Relaxed structures from a DFT study of Ge on Be's site in BeO (P63mc); neutral

They can include metastable forms, forms that only their symmetry keeps from distorting, and reference structures, such as a clean host or a free molecule. Many lattices were held, and may come from another functional.

A supercell with the defect (35 Be, 1 Ge and 36 O atoms), relaxed in r2SCAN:
72
Lattice="8.0785 0 0 4.0393 6.9962 0 0 0 8.7474" pbc="T T T"
Be 4.041 3.886 0.005
Be 8.08 6.218 0.002
Ge 8.08 1.553 0.099
O 4.041 3.885 1.648
O 2.68 1.545 1.652
O 5.402 1.545 1.652
O 6.749 3.877 1.652
O 9.412 3.877 1.652
O 5.388 6.234 1.652
O 8.081 6.218 1.651
O 10.773 6.234 1.652
Be 4.038 0.776 2.189
Be 2.685 3.107 2.185
Be 5.391 3.107 2.185
Be 6.733 5.444 2.189
Be 9.421 5.444 2.189
Be 4.038 5.45 2.185
Be 1.383 0.757 2.327
Be 6.694 0.757 2.327
Be 8.077 3.154 2.327
O 8.081 1.554 2.383
O 4.038 0.779 3.828
O 2.692 3.111 3.829
O 5.384 3.111 3.829
O 4.038 5.443 3.829
O 6.731 5.443 3.828
O 9.423 5.443 3.828
O 1.448 0.719 3.956
O 6.627 0.719 3.956
O 8.077 3.231 3.956
Be 8.08 1.554 4.144
Be 2.73 1.557 4.395
Be 5.352 1.557 4.395
Be 4.041 3.886 4.364
Be 6.713 3.914 4.395
Be 9.448 3.914 4.395
Be 5.402 6.185 4.395
Be 8.08 6.218 4.367
Be 10.759 6.185 4.395
O 2.727 1.575 6.016
O 5.355 1.575 6.016
O 8.08 1.553 6.034
O 4.041 3.885 6.025
O 6.699 3.903 6.016
O 9.462 3.903 6.016
O 5.385 6.179 6.016
O 8.08 6.218 6.028
O 10.776 6.179 6.016
Be 1.368 0.765 6.436
Be 6.708 0.765 6.437
Be 8.077 3.137 6.437
Be 4.038 0.783 6.561
Be 2.699 3.115 6.555
Be 5.377 3.115 6.555
Be 4.038 5.434 6.555
Be 6.727 5.441 6.561
Be 9.427 5.441 6.561
O 1.516 0.68 8.055
O 6.559 0.68 8.055
O 8.077 3.308 8.055
O 4.038 0.778 8.22
O 2.688 3.109 8.218
O 5.387 3.109 8.218
O 4.038 5.447 8.218
O 6.731 5.444 8.22
O 9.422 5.444 8.22
Be 2.734 1.545 8.737
Be 5.348 1.545 8.737
Be 6.722 3.924 8.738
Be 9.439 3.924 8.737
Be 5.415 6.188 8.737
Be 10.746 6.188 8.737

A supercell with the defect (95 Be, 1 Ge and 96 O atoms), relaxed in r2SCAN:
192
Lattice="10.7714 0 0 5.3857 9.3283 0 0 0 13.1211" pbc="T T T"
Be 5.386 1.557 0.003
Be 4.041 3.888 0
Be 6.73 3.888 0
Be 5.386 6.217 0
Be 8.076 6.217 0.004
Be 13.466 6.218 0.003
Ge 10.772 1.555 0.1
O 2.681 1.545 1.655
O 8.091 1.546 1.655
O 5.386 1.557 1.655
O 4.034 3.884 1.652
O 6.737 3.884 1.652
O 9.439 3.881 1.656
O 12.104 3.881 1.655
O 5.386 6.225 1.652
O 8.077 6.218 1.655
O 10.771 6.219 1.653
O 13.466 6.218 1.655
O 6.734 8.566 1.656
O 9.425 8.551 1.653
O 12.117 8.551 1.653
O 14.809 8.566 1.655
Be 4.043 0.776 2.196
Be 6.729 0.776 2.196
Be 2.684 3.104 2.196
Be 5.386 3.11 2.19
Be 8.089 3.104 2.196
Be 4.04 5.442 2.19
Be 6.732 5.442 2.19
Be 9.424 5.445 2.196
Be 12.119 5.445 2.196
Be 5.386 7.785 2.196
Be 8.081 7.772 2.196
Be 10.772 7.774 2.191
Be 13.462 7.772 2.196
Be 1.382 0.758 2.336
Be 9.39 0.758 2.336
O 10.771 1.555 2.333
Be 10.772 3.15 2.336
O 4.055 0.778 3.844
O 6.717 0.778 3.844
O 2.69 3.108 3.85
O 5.386 3.111 3.838
O 8.083 3.107 3.85
O 4.041 5.441 3.838
O 6.731 5.441 3.838
O 9.417 5.455 3.844
O 12.126 5.455 3.844
O 8.086 7.76 3.844
O 10.772 7.774 3.839
O 13.457 7.76 3.844
O 5.386 7.778 3.85
O 1.444 0.721 3.96
O 9.328 0.721 3.96
O 10.772 3.222 3.96
Be 10.771 1.554 4.25
Be 2.724 1.552 4.422
Be 5.386 1.555 4.376
Be 8.047 1.552 4.422
Be 4.04 3.887 4.373
Be 6.731 3.887 4.373
Be 9.412 3.915 4.422
Be 12.131 3.915 4.422
Be 5.386 6.218 4.373
Be 8.078 6.218 4.376
Be 10.771 6.222 4.376
Be 13.464 6.218 4.376
Be 6.75 8.525 4.422
Be 9.427 8.549 4.376
Be 12.115 8.549 4.376
Be 14.792 8.525 4.422
O 5.385 1.556 6.028
O 10.771 1.554 6.022
O 4.045 3.89 6.024
O 6.726 3.89 6.024
O 5.386 6.212 6.024
O 8.077 6.218 6.028
O 10.771 6.22 6.026
O 13.466 6.218 6.028
O 9.426 8.55 6.026
O 12.116 8.55 6.026
O 2.711 1.563 6.056
O 8.06 1.563 6.056
O 9.408 3.898 6.056
O 12.134 3.898 6.056
O 6.734 8.531 6.056
O 14.808 8.531 6.056
Be 1.338 0.783 6.544
Be 9.434 0.782 6.544
Be 10.772 3.1 6.544
Be 4.047 0.776 6.566
Be 6.725 0.776 6.566
Be 2.705 3.116 6.568
Be 5.386 3.111 6.558
Be 8.067 3.116 6.568
Be 4.041 5.441 6.558
Be 6.731 5.441 6.558
Be 9.423 5.449 6.566
Be 12.12 5.449 6.566
Be 5.386 7.761 6.568
Be 8.084 7.769 6.566
Be 10.772 7.774 6.559
Be 13.459 7.769 6.566
O 1.348 0.777 8.21
O 4.048 0.772 8.21
O 6.724 0.772 8.21
O 9.424 0.777 8.21
O 2.705 3.116 8.206
O 5.386 3.11 8.211
O 8.068 3.116 8.206
O 10.772 3.111 8.21
O 4.04 5.441 8.211
O 6.732 5.441 8.211
O 9.426 5.452 8.21
O 12.118 5.452 8.21
O 5.386 7.761 8.206
O 8.088 7.769 8.21
O 10.772 7.774 8.213
O 13.455 7.769 8.21
Be 2.705 1.56 8.718
Be 5.386 1.555 8.743
Be 8.066 1.559 8.718
Be 10.771 1.555 8.725
Be 4.043 3.889 8.745
Be 6.728 3.889 8.745
Be 9.415 3.894 8.718
Be 12.128 3.894 8.718
Be 5.386 6.214 8.745
Be 8.078 6.218 8.743
Be 10.771 6.222 8.744
Be 13.465 6.218 8.743
Be 6.734 8.538 8.718
Be 9.427 8.549 8.744
Be 12.115 8.549 8.744
Be 14.809 8.538 8.718
O 2.717 1.566 10.356
O 5.385 1.558 10.394
O 8.054 1.566 10.356
O 10.771 1.555 10.404
O 4.044 3.89 10.399
O 6.727 3.89 10.399
O 9.403 3.902 10.356
O 12.139 3.902 10.356
O 5.386 6.213 10.399
O 8.075 6.217 10.393
O 10.771 6.219 10.4
O 13.467 6.217 10.394
O 6.734 8.524 10.356
O 14.808 8.524 10.356
O 9.425 8.55 10.4
O 12.117 8.55 10.399
Be 1.395 0.75 10.832
Be 9.377 0.75 10.832
Be 10.772 3.166 10.832
Be 4.048 0.78 10.923
Be 6.724 0.78 10.923
Be 2.697 3.112 10.91
Be 5.386 3.111 10.932
Be 8.075 3.112 10.91
Be 4.041 5.441 10.932
Be 6.731 5.441 10.932
Be 9.419 5.448 10.923
Be 12.124 5.448 10.923
Be 5.386 7.769 10.91
Be 8.082 7.765 10.923
Be 10.772 7.774 10.933
Be 13.462 7.765 10.923
O 1.549 0.66 12.43
O 9.224 0.661 12.43
O 10.771 3.344 12.43
O 4.073 0.777 12.583
O 6.699 0.777 12.583
O 2.687 3.106 12.579
O 5.386 3.112 12.587
O 8.085 3.106 12.579
O 4.042 5.441 12.587
O 6.73 5.441 12.588
O 9.409 5.471 12.584
O 12.135 5.471 12.583
O 8.096 7.745 12.584
O 13.447 7.745 12.583
O 5.386 7.781 12.578
O 10.772 7.774 12.586
Be 2.754 1.543 13.111
Be 8.017 1.543 13.111
Be 9.404 3.945 13.111
Be 12.138 3.946 13.111
Be 10.771 6.228 13.12
Be 6.772 8.504 13.111
Be 9.433 8.546 13.12
Be 12.109 8.546 13.12
Be 14.77 8.504 13.111

A supercell with the defect (35 Be, 1 Ge and 36 O atoms), relaxed in HSE06 with r2SCAN's correction to the forces for the k-mesh:
72
Lattice="8.0527 0 0 4.0263 6.9738 0 0 0 8.7199" pbc="T T T"
Be 4.028 3.873 0.005
Be 8.054 6.198 0.002
Ge 8.054 1.548 0.107
O 2.672 1.54 1.646
O 5.385 1.54 1.645
O 4.028 3.873 1.642
O 6.727 3.865 1.646
O 9.382 3.865 1.646
O 5.371 6.215 1.646
O 8.055 6.198 1.645
O 10.739 6.215 1.646
Be 4.025 0.774 2.181
Be 2.677 3.097 2.178
Be 5.374 3.097 2.178
Be 4.025 5.433 2.178
Be 6.712 5.427 2.181
Be 9.392 5.427 2.181
Be 1.38 0.754 2.322
Be 6.671 0.754 2.322
Be 8.052 3.146 2.322
O 8.055 1.549 2.386
O 4.025 0.776 3.815
O 2.684 3.101 3.817
O 5.366 3.102 3.816
O 4.025 5.425 3.816
O 6.709 5.426 3.815
O 9.393 5.426 3.815
O 1.446 0.716 3.944
O 6.605 0.716 3.944
O 8.051 3.222 3.945
Be 8.054 1.549 4.129
Be 2.723 1.553 4.381
Be 5.333 1.553 4.381
Be 4.028 3.873 4.351
Be 6.69 3.902 4.381
Be 9.419 3.903 4.381
Be 5.384 6.164 4.381
Be 8.054 6.198 4.353
Be 10.724 6.164 4.381
O 8.055 1.548 6.01
O 2.719 1.57 5.997
O 5.338 1.57 5.997
O 4.028 3.873 6.006
O 6.677 3.89 5.997
O 9.432 3.89 5.997
O 5.368 6.158 5.997
O 8.055 6.198 6.008
O 10.741 6.158 5.997
Be 1.364 0.763 6.414
Be 6.687 0.763 6.414
Be 8.052 3.127 6.415
Be 4.025 0.779 6.541
Be 2.691 3.105 6.535
Be 5.359 3.105 6.535
Be 4.025 5.416 6.535
Be 6.707 5.424 6.541
Be 9.396 5.424 6.541
O 1.507 0.681 8.029
O 6.542 0.68 8.029
O 8.051 3.293 8.03
O 4.025 0.775 8.193
O 2.68 3.1 8.193
O 5.37 3.099 8.193
O 4.025 5.429 8.192
O 6.71 5.427 8.193
O 9.392 5.426 8.193
Be 2.724 1.54 8.71
Be 5.332 1.54 8.71
Be 6.7 3.911 8.71
Be 9.408 3.911 8.71
Be 5.396 6.169 8.71
Be 10.712 6.169 8.71

A supercell with the defect (35 Be, 1 Ge and 36 O atoms), relaxed in PBEsol with r2SCAN's correction to the forces for the k-mesh:
72
Lattice="8.0834 0 0 4.0417 7.0004 0 0 0 8.7516" pbc="T T T"
Be 4.043 3.888 0.003
Be 8.085 6.221 -0.001
Ge 8.084 1.555 0.123
O 4.044 3.888 1.648
O 8.086 6.221 1.65
O 2.682 1.546 1.652
O 5.406 1.546 1.652
O 6.753 3.879 1.652
O 9.418 3.879 1.653
O 5.391 6.238 1.652
O 10.78 6.238 1.653
Be 4.041 0.776 2.187
Be 2.688 3.11 2.185
Be 5.393 3.11 2.185
Be 6.738 5.448 2.188
Be 9.427 5.448 2.188
Be 4.041 5.453 2.185
Be 1.387 0.755 2.328
Be 6.694 0.755 2.328
O 8.086 1.554 2.349
Be 8.082 3.161 2.328
O 4.04 0.779 3.828
O 2.694 3.114 3.83
O 5.386 3.114 3.829
O 4.04 5.445 3.83
O 6.736 5.447 3.828
O 9.429 5.447 3.828
O 1.441 0.725 3.956
O 6.639 0.725 3.956
O 8.082 3.223 3.956
Be 8.085 1.554 4.198
Be 2.733 1.561 4.395
Be 5.355 1.561 4.395
Be 4.044 3.888 4.368
Be 6.714 3.916 4.395
Be 9.456 3.916 4.395
Be 5.403 6.187 4.396
Be 8.085 6.221 4.371
Be 10.767 6.187 4.395
O 2.729 1.576 6.017
O 5.358 1.576 6.017
O 8.085 1.554 6.025
O 4.044 3.888 6.027
O 6.703 3.905 6.017
O 9.468 3.905 6.017
O 5.388 6.182 6.017
O 8.086 6.221 6.03
O 10.783 6.182 6.017
Be 1.372 0.764 6.445
Be 6.708 0.764 6.444
Be 8.082 3.144 6.445
Be 4.04 0.782 6.567
Be 2.701 3.117 6.56
Be 5.38 3.117 6.56
Be 4.041 5.437 6.56
Be 6.732 5.445 6.567
Be 9.432 5.445 6.567
O 1.531 0.672 8.059
O 6.546 0.671 8.057
O 8.082 3.33 8.058
O 4.04 0.778 8.223
O 2.69 3.111 8.222
O 5.39 3.111 8.222
O 4.04 5.45 8.222
O 6.735 5.447 8.223
O 9.428 5.447 8.224
Be 2.734 1.546 8.742
Be 5.352 1.545 8.741
Be 6.726 3.926 8.742
Be 9.444 3.925 8.742
Be 5.417 6.193 8.742
Be 10.753 6.193 8.742
